Relaxed structures: MgZnSiO4

In MgZnSiO4, a fraction x of the Si atoms was replaced by Ge. Every composition used one cell of 14 atoms with 2 of these sites, and the atoms and the lattice relaxed.

MgZnSiO4 (Imma), relaxed in PBE (VASP):
{"group": "Imma", "cell": {"a": 5.758, "b": 5.846, "c": 8.194}, "sites": [["Mg", "4b", 0, 0, 0.5], ["O", "8h", 0, 0.0175, 0.7555], ["O", "8i", 0.2398, 0.25, 0.9921], ["Si", "4e", 0, 0.25, 0.8758], ["Zn", "4c", 0.25, 0.25, 0.25]]}

Mg2Zn2SiGeO8 (Imm2), relaxed in PBE (VASP):
{"group": "Imm2", "cell": {"a": 5.833, "b": 5.913, "c": 8.298}, "sites": [["Ge", "2b", 0, 0.5, 0.8755], ["Mg", "4d", 0, 0.2505, 0.4993], ["O", "4c", 0.2383, 0, 0.0093], ["O", "4c", 0.2473, 0, 0.4986], ["O", "4d", 0, 0.2307, 0.2441], ["O", "4d", 0, 0.2532, 0.7487], ["Si", "2a", 0, 0, 0.1244], ["Zn", "4c", 0.2488, 0.5, 0.2501]]}

Mg2Zn2SiGeO8 (Imm2), relaxed in PBEsol (SIESTA):
{"group": "Imm2", "cell": {"a": 5.79, "b": 5.857, "c": 8.228}, "sites": [["Ge", "2b", 0, 0.5, 0.8758], ["Mg", "4d", 0, 0.2509, 0.4992], ["O", "4c", 0.2398, 0, 0.0076], ["O", "4c", 0.2459, 0, 0.5004], ["O", "4d", 0, 0.2337, 0.2444], ["O", "4d", 0, 0.2498, 0.7485], ["Si", "2a", 0, 0, 0.1238], ["Zn", "4c", 0.2484, 0.5, 0.2502]]}

MgZnGeO4 (Imma), relaxed in PBE (VASP):
{"group": "Imma", "cell": {"a": 5.908, "b": 5.974, "c": 8.397}, "sites": [["Ge", "4e", 0, 0.25, 0.8756], ["Mg", "4b", 0, 0, 0.5], ["O", "8h", 0, 0.0048, 0.7492], ["O", "8i", 0.2485, 0.25, 0.5025], ["Zn", "4c", 0.25, 0.25, 0.25]]}

MgZnGeO4 (Imma), relaxed in PBEsol (SIESTA):
{"group": "Imma", "cell": {"a": 5.868, "b": 5.925, "c": 8.335}, "sites": [["Ge", "4e", 0, 0.25, 0.876], ["Mg", "4b", 0, 0, 0.5], ["O", "8h", 0, 0.0015, 0.7489], ["O", "8i", 0.247, 0.25, 0.5006], ["Zn", "4c", 0.25, 0.25, 0.25]]}
